Relaxed structures: Hf3ZrO8

In Hf3ZrO8, one O atom in 16 (site 6 of 6) was replaced by N or Cl. All runs used one cell of 24 atoms, in which the atoms and the lattice relaxed.

N substituting for O (site 6 of 6) in Hf3ZrO8 (Pmm2), 1 in 16, spin-polarized, relaxed in PBE (VASP):
24
Lattice="-3.5958 0 -5.2077 3.5958 0 -5.2077 0 -7.2967 0" pbc="T T T"
Hf -0.032 -3.648 -10.363
O -0.057 -5.487 -9.41
O -0.057 -1.81 -9.41
O -0.003 -5.462 -6.805
O -0.003 -1.835 -6.805
O -1.798 0 -6.284
O 1.798 0 -6.272
O 1.798 -3.648 -6.236
O -1.798 -3.648 -6.067
Hf 0.032 -3.648 -5.156
Zr 0.005 0 -5.23
O 0.057 -5.487 -4.202
O 0.057 -1.81 -4.202
O -1.798 0 -3.67
N -1.798 -3.648 -3.571
O 1.798 -3.648 -3.556
O 1.798 0 -3.638
Hf -1.798 -5.503 -2.622
Hf 1.798 -5.512 -2.616
Hf -1.798 -1.793 -2.622
Hf 1.798 -1.785 -2.616
O 0.003 -5.462 -1.597
O 0.003 -1.835 -1.597
Zr -0.005 0 -0.022

Cl substituting for O (site 6 of 6) in Hf3ZrO8 (Pmm2), 1 in 16, relaxed in PBE (VASP):
24
Lattice="-3.9441 0.2816 -5.4052 3.6347 0.3002 -5.1958 -0.0186 -7.2679 0.3935" pbc="T T T"
O 0.219 -1.287 -9.347
Hf 1.661 -1.301 -7.726
Hf -2.106 -1.219 -7.616
O -0.359 -4.885 -7.012
O -0.262 -1.458 -6.729
Hf 1.697 -5.311 -6.517
O -2.159 -3.116 -6.33
O 1.621 -3.145 -6.116
O 1.593 0.006 -6.02
O -2.145 0.226 -5.98
Hf -0.338 -3.329 -5.433
Zr -0.354 0.114 -5.026
Zr 3.491 0.065 -4.994
O 2.979 -5.182 -4.579
O 0.405 -5.137 -4.56
O -0.422 -1.78 -4.069
Cl -2.143 -4.092 -3.676
O 2.093 -3.064 -3.497
O 1.877 0.17 -3.403
O -1.665 -6.963 -2.878
Hf 1.806 -4.925 -2.664
O 0.003 -4.975 -1.734
O -0.087 -1.759 -1.422
Hf -0.122 -3.515 0.002
